Relaxed structures: Sb2S2Se

In Sb2S2Se, one S atom in 12 (3-fold site) was replaced by P, Cl or As. All runs used one cell of 30 atoms, in which the atoms and the lattice relaxed.

Sb2S2Se (C2/m), relaxed in r2SCAN+D3(BJ) (our DFT code):
{"group": "C2/m", "cell": {"a": 14.634, "b": 3.83, "c": 9.528, "beta": 97.23}, "sites": [["S", "4i", 0.0688, 0, 0.3555], ["S", "4i", 0.1487, 0.5, 0.6663], ["Sb", "4i", 0.0062, 0.5, 0.7867], ["Sb", "4i", 0.2498, 0, 0.808], ["Se", "4i", 0.1418, 0, 0.0027]]}

Sb2S2Se (C2/m), relaxed in LDA (CP2K) (doubtful: it relaxed to a cell whose proportions differ from the given one's by over 8%):
{"group": "C2/m", "cell": {"a": 14.367, "b": 3.829, "c": 8.701, "beta": 95.13}, "sites": [["S", "4i", 0.0669, 0, 0.3666], ["S", "4i", 0.1577, 0.5, 0.6335], ["Sb", "4i", 0.0149, 0.5, 0.7838], ["Sb", "4i", 0.2421, 0.5, 0.2111], ["Se", "4i", 0.1407, 0, 0.003]]}

P substituting for S (3-fold site) in Sb2S2Se (C2/m), 1 in 12, relaxed in r2SCAN+D3(BJ) (our DFT code):
30
Lattice="-0.1607 -1.3687 9.266 5.729 7.2752 0.3021 -5.7167 7.2903 0.1059" pbc="T T T"
Se -2.852 5.715 0.128
Se 0.958 5.703 0.236
Se -0.932 8.916 0.303
Se 2.852 8.911 0.368
Se -0.948 12.995 0.365
Sb -4.793 6.995 1.882
Sb -0.992 7.013 2.035
Sb -0.983 3.209 2.092
Sb 2.848 7.008 2.101
Sb -2.89 10.494 2.263
Sb 0.929 10.462 2.258
S -0.996 0.978 3.213
S -2.916 4.155 3.387
S -2.921 8.263 3.384
S 0.9 4.148 3.478
S 0.906 8.276 3.473
S -1 11.435 3.623
S 0.853 1.765 6.052
S -1.072 9.037 6.2
S -1.039 4.923 6.278
S 2.744 4.918 6.343
S 2.791 9.032 6.266
P 0.862 12.246 6.302
Sb -1.084 2.668 7.38
Sb 2.745 2.663 7.446
Sb -3.052 6.117 7.471
Sb 0.838 10.031 7.527
Sb 4.718 6.107 7.604
Sb 0.829 6.264 7.798
Se 0.795 0.239 9.321

P substituting for S (3-fold site) in Sb2S2Se (C2/m), 1 in 12, relaxed in rVV10 (our DFT code):
30
Lattice="-0.1574 -1.2578 9.0865 5.8601 7.4309 0.4106 -5.851 7.4464 0.2098" pbc="T T T"
Se -2.926 5.837 0.23
Se 0.978 5.829 0.343
Se -0.964 9.094 0.401
Se 2.926 9.089 0.468
Se -0.967 13.273 0.574
Sb -4.907 7.136 2.038
Sb -1.004 3.236 2.14
Sb -1.014 7.145 2.186
Sb 2.91 7.14 2.253
Sb 0.949 10.649 2.39
Sb -2.96 10.677 2.416
S -1.019 0.963 3.31
S -2.986 4.269 3.41
S 0.922 4.263 3.506
S -2.991 8.404 3.586
S 0.925 8.421 3.659
S -1.021 11.705 3.754
S 0.877 1.928 5.955
S -1.058 5.204 6.113
S 2.813 5.198 6.18
S -1.096 9.355 6.214
P 0.886 12.668 6.247
S 2.859 9.349 6.282
Sb -1.102 2.907 7.274
Sb 2.812 2.901 7.341
Sb -3.116 6.407 7.341
Sb 4.832 6.397 7.478
Sb 0.861 10.427 7.532
Sb 0.853 6.548 7.668
Se 0.82 0.388 9.143

P substituting for S (3-fold site) in Sb2S2Se (C2/m), 1 in 12, relaxed in LDA (CP2K):
30
Lattice="-0.1484 -1.161 8.5702 5.7093 7.1205 0.4268 -5.7017 7.1356 0.2312" pbc="T T T"
Se 0.952 1.596 0.102
Se -2.852 5.569 0.218
Se 0.953 5.564 0.315
Se -0.951 8.734 0.441
Se 2.86 8.729 0.506
Se -0.942 12.694 0.58
Sb -0.986 3.081 2.042
Sb -4.782 6.766 2.061
Sb -0.987 6.758 2.14
Sb 2.833 6.753 2.205
Sb -2.877 10.212 2.339
Sb 0.925 10.193 2.292
S -0.998 0.868 3.263
S -2.916 4.131 3.334
S 0.898 4.114 3.416
S -2.912 7.999 3.559
S 0.9 8.019 3.604
S -0.989 11.256 3.696
S 0.859 1.846 5.547
S -1.023 5.087 5.667
S 2.744 5.082 5.732
S -1.047 8.975 5.827
P 0.867 12.234 5.832
S 2.773 8.97 5.893
Sb -1.076 2.849 6.873
Sb 2.75 2.844 6.938
Sb -3.036 6.274 6.913
Sb 4.716 6.264 7.046
Sb 0.837 6.386 7.172
Sb 0.842 10.064 7.159

Cl substituting for S (3-fold site) in Sb2S2Se (C2/m), 1 in 12, relaxed in r2SCAN+D3(BJ) (our DFT code):
30
Lattice="-0.1646 -1.4713 9.4876 5.8345 7.2547 0.2272 -5.8196 7.2702 0.0274" pbc="T T T"
Se 0.972 1.631 0.08
Se -2.925 5.698 0.069
Se -0.941 12.958 0.23
Sb -1.001 6.927 1.916
Sb -4.88 6.973 1.882
Sb 2.895 6.922 1.983
Sb -0.994 3.254 2.101
Sb -2.947 10.519 2.194
Sb 0.946 10.555 2.311
S -1.047 0.96 3.144
S -2.936 8.225 3.238
S 0.927 8.219 3.257
S -2.971 4.14 3.426
S 0.917 4.111 3.482
S -1.014 11.4 3.587
S 0.868 1.714 6.163
S -1.088 8.886 6.239
S 2.839 8.881 6.306
S -1.086 4.863 6.407
S 2.821 4.858 6.474
Cl 0.876 11.919 6.5
Sb -1.084 2.574 7.465
Sb 2.777 2.569 7.531
Sb 0.854 9.648 7.585
Sb 0.848 5.985 7.691
Sb -2.913 6.244 7.955
Sb 4.598 6.234 8.084
Se 0.813 4.189 9.591
Se -1.117 7.377 9.587
Se 2.749 7.372 9.653

Cl substituting for S (3-fold site) in Sb2S2Se (C2/m), 1 in 12, relaxed in rVV10 (our DFT code):
30
Lattice="-0.1589 -1.2798 9.1691 5.9816 7.416 0.3971 -5.9721 7.4319 0.1922" pbc="T T T"
Se -2.993 5.824 0.221
Se 1 5.783 0.247
Se -0.981 13.245 0.55
Sb -1.018 3.258 2.114
Sb -5.009 7.108 2.089
Sb -1.029 7.079 2.146
Sb 2.966 7.073 2.214
Sb -3.026 10.685 2.375
Sb 0.968 10.717 2.498
S -1.068 0.937 3.241
S -3.035 4.241 3.4
S 0.943 4.227 3.456
S -3.021 8.364 3.502
S 0.947 8.355 3.543
S -1.051 11.663 3.728
S 0.896 1.942 6.038
S -1.106 5.223 6.154
S 2.9 5.218 6.223
S -1.08 9.312 6.277
S 2.881 9.307 6.345
Cl 0.903 12.537 6.448
Sb -1.104 2.92 7.3
Sb 2.853 2.915 7.368
Sb 0.876 6.361 7.49
Sb 0.879 10.176 7.618
Sb -2.979 6.602 7.734
Sb 4.722 6.592 7.866
Se 0.839 0.354 9.232
Se -1.127 7.755 9.446
Se 2.815 7.75 9.513

Cl substituting for S (3-fold site) in Sb2S2Se (C2/m), 1 in 12, relaxed in LDA (CP2K) (doubtful: it relaxed to a cell whose proportions differ from the given one's by over 8%):
30
Lattice="-0.1486 -1.1413 8.5807 5.7947 7.1842 0.456 -5.7878 7.1996 0.2575" pbc="T T T"
Se -2.905 5.641 0.232
Se -0.947 12.831 0.622
Sb -0.989 3.105 1.974
Sb -4.854 6.805 2.085
Sb -0.998 6.78 2.185
Sb 2.871 6.775 2.251
Sb -2.928 10.299 2.298
Sb 0.937 10.321 2.438
S -1.028 0.868 3.184
S -2.946 4.11 3.286
S 0.914 4.099 3.328
S -2.937 8.062 3.508
S 0.915 8.008 3.589
S -1.015 11.299 3.676
S 0.872 1.966 5.628
S -1.064 5.202 5.679
S 2.813 5.197 5.745
S -1.048 9.116 5.943
S 2.799 9.111 6.009
Cl 0.878 12.403 6.044
Sb -1.072 2.974 6.905
Sb 2.773 2.969 6.97
Sb 0.853 6.367 7.044
Sb -2.89 6.553 7.183
Sb 4.59 6.544 7.312
Sb 0.853 9.98 7.352
Se 0.818 0.441 8.662
Se 0.819 4.465 8.873
Se -1.066 7.605 8.962
Se 2.709 7.6 9.027

As substituting for S (3-fold site) in Sb2S2Se (C2/m), 1 in 12, relaxed in r2SCAN+D3(BJ) (our DFT code):
30
Lattice="-0.1599 -1.296 9.2287 5.7421 7.2933 0.3633 -5.7319 7.3085 0.1667" pbc="T T T"
Se -2.865 5.744 0.185
Se 0.959 5.731 0.302
Se -0.93 8.939 0.388
Se 2.852 8.933 0.453
Se -0.947 13.042 0.483
Sb -4.806 6.993 1.938
Sb -0.982 3.192 2.111
Sb -0.998 7.017 2.105
Sb 2.856 7.012 2.172
Sb -2.902 10.495 2.343
Sb 0.931 10.453 2.316
S -0.996 0.959 3.219
S -2.929 4.146 3.389
S 0.902 4.14 3.49
S -2.932 8.263 3.451
S 0.907 8.276 3.54
S -0.998 11.444 3.687
S 0.855 1.875 6.075
S -1.029 5.035 6.309
S -1.097 9.143 6.27
S 2.818 9.138 6.337
As 0.866 12.399 6.261
S 2.738 5.03 6.374
Sb -1.085 2.763 7.403
Sb 2.751 2.758 7.469
Sb -3.026 6.246 7.52
Sb 0.84 10.119 7.581
Sb 4.695 6.235 7.652
Sb 0.831 6.347 7.809
Se 0.798 0.312 9.292

As substituting for S (3-fold site) in Sb2S2Se (C2/m), 1 in 12, relaxed in rVV10 (our DFT code):
30
Lattice="-0.1571 -1.2196 9.07 5.8791 7.4437 0.4427 -5.871 7.4592 0.2413" pbc="T T T"
Se -2.943 5.862 0.259
Se 0.981 5.854 0.386
Se -0.962 9.114 0.456
Se 2.928 9.109 0.523
Se -0.965 13.31 0.635
Sb -4.923 7.137 2.058
Sb -1.002 3.224 2.155
Sb -1.022 7.147 2.226
Sb 2.922 7.142 2.294
Sb 0.952 10.638 2.409
Sb -2.977 10.678 2.463
S -1.018 0.952 3.31
S -3.001 4.261 3.407
S 0.925 4.259 3.513
S -3.006 8.406 3.617
S 0.927 8.421 3.689
S -1.019 11.71 3.783
S 0.88 2.001 5.973
S -1.05 5.27 6.145
S 2.811 5.264 6.211
As 0.891 12.763 6.158
S -1.126 9.414 6.251
S 2.894 9.409 6.32
Sb -1.103 2.951 7.298
Sb 2.819 2.946 7.365
Sb -3.086 6.49 7.383
Sb 4.807 6.48 7.518
Sb 0.864 10.453 7.559
Sb 0.857 6.587 7.672
Se 0.824 0.434 9.129

As substituting for S (3-fold site) in Sb2S2Se (C2/m), 1 in 12, relaxed in LDA (CP2K):
30
Lattice="-0.1481 -1.1386 8.5503 5.735 7.1563 0.449 -5.728 7.1715 0.2525" pbc="T T T"
Se 0.956 1.606 0.099
Se -2.872 5.62 0.247
Se 0.957 5.618 0.355
Se -0.951 8.769 0.473
Se 2.868 8.764 0.539
Se -0.941 12.781 0.631
Sb -0.981 3.077 2.035
Sb -4.804 6.8 2.077
Sb -0.994 6.786 2.171
Sb 2.848 6.781 2.237
Sb 0.93 10.218 2.291
Sb -2.898 10.243 2.353
S -0.997 0.875 3.253
S -2.934 4.128 3.31
S 0.903 4.121 3.395
S -2.931 8.042 3.571
S 0.904 8.057 3.611
S -0.988 11.29 3.695
S 0.863 1.924 5.564
S -1.019 5.144 5.691
S 2.747 5.139 5.756
As 0.873 12.332 5.757
S -1.076 9.063 5.862
S 2.809 9.058 5.929
Sb -1.076 2.893 6.896
Sb -3.011 6.351 6.937
Sb 2.757 2.888 6.961
Sb 4.698 6.341 7.069
Sb 0.841 6.434 7.168
Sb 0.846 10.11 7.193
